Relaxed structures: Pt2Si

One point defect at a time was put into Pt2Si: Si vacancy (site 2 of 2); Pt-on-Si antisite (site 2 of 2). The perfect cell has 27 atoms. Its lattice was held, and the atoms relaxed.

A neutral Si vacancy (site 2 of 2) in Pt2Si (P31m), 27-atom cell, relaxed in PBEsol:
{"group": "R3m", "cell": {"a": 11.24, "c": 10.639}, "sites": [["Pt", "9b", 0.0617, 0.5309, 0.8256], ["Pt", "9b", 0.0807, 0.5404, 0.1644], ["Pt", "9b", 0.0851, 0.5426, 0.5116], ["Pt", "9b", 0.1715, 0.0858, 0.3141], ["Pt", "9b", 0.1799, 0.09, 0.6705], ["Pt", "9b", 0.1906, 0.0953, 0.0154], ["Si", "3a", 0, 0, 0.4931], ["Si", "3a", 0, 0, 0.8537], ["Si", "18c", 0.0008, 0.3295, 0.3304]]}

A neutral Pt-on-Si antisite (site 2 of 2) in Pt2Si (P31m), 27-atom cell, relaxed in PBEsol:
{"group": "R3m", "cell": {"a": 11.24, "c": 10.639}, "sites": [["Pt", "3a", 0, 0, 0.1564], ["Pt", "9b", 0.0629, 0.5314, 0.8355], ["Pt", "9b", 0.0813, 0.5406, 0.1673], ["Pt", "9b", 0.0827, 0.5414, 0.5123], ["Pt", "9b", 0.176, 0.088, 0.6765], ["Pt", "9b", 0.1867, 0.0933, 0.3375], ["Pt", "9b", 0.2077, 0.1039, 0.0046], ["Si", "3a", 0, 0, 0.4973], ["Si", "3a", 0, 0, 0.859], ["Si", "18c", 0.0007, 0.3417, 0.981]]}
